Computed properties of Li2TlAsSeS3 (Cm)

This crystal was built from Li2TlAsS4 (I-42m) by replacing 25% of the S by Se in an ordered pattern.

Structure relaxed by PBEsol in the program VASP. Relaxed separately: the hybrid HSE06 (VASP) and the machine-learned potential SevenNet-0.

Computing times, on virtual CPUs of a shared AMD EPYC server
Method | k-points | One run
PBEsol (VASP) | 5×5×5 | 84 s on 1 CPU
MS-PBEl (VASP) | 5×5×5 | 3.5 min on 1 CPU
HSE06 (VASP) | 3×3×3 | 2.2 min on 16 CPUs
SCAN0 (VASP) | 3×3×3 | 4.1 min on 16 CPUs
SevenNet-0 | n/a | under 1 s on 1 CPU
One run is the wall time to compute the 8-atom cell from scratch, at fixed geometry with those k-points, plus any analysis of its bands, orbitals and charges, which differs between methods. Semilocal runs correct the energies, forces and stresses of HSE06 (VASP) and SCAN0 (VASP) for a coarse k-mesh, and a single run's time leaves them out.

Spin-orbit coupling is left out of the properties listed below, though the crystal holds Tl. The formation energy's elemental references include the S8 molecule. The HSE06 k-mesh is coarse, which can put its gap about 0.05 eV off.

The crystal is monoclinic (Cm). Its primitive cell in extended XYZ format, in Å:
8
Lattice="-3.2736 -4.0072 -3.3312 3.3312 -4.0072 3.2736 -3.3957 4.0516 3.3957" pbc="T T T"
Li -3.371 -1.858 -0.046
Li 0.046 -1.858 3.371
Se -1.347 -2.831 1.347
S -2.048 -1.234 4.603
S -2.063 1.26 2.063
S -4.603 -1.234 2.048
As -3.329 0.001 3.329
Tl -0.063 -0.038 0.063

As has 3 S at 2.19 and 1 Se at 2.34 Å.

Property | PBEsol | HSE06 | SevenNet-0
Band gap (eV) | 1.02 | 2.05 | n/a
Formation energy (eV/atom) | −0.621 | −0.700 | −0.634
Volume per atom (Å³) | 22.28 | 23.56 | 23.69
Bulk modulus (GPa) | 29 | n/a | 21
Harmonic-mean electron mass (m_e) | 1.094 | 0.811 | n/a
Harmonic-mean hole mass (m_e) | 0.46 | 0.49 | n/a

In PBEsol the gap is indirect; the valence edge is mainly S p, Se p and Tl s; the conduction edge is mainly S p and As s. SCAN0 typically makes a semiconductor's gap 0.7 eV too wide. The hybrid SCAN0 in the program VASP disagrees on the band gap, giving 3.08 eV.

At 0 K, PBEsol finds no imaginary vibration at the zone centre.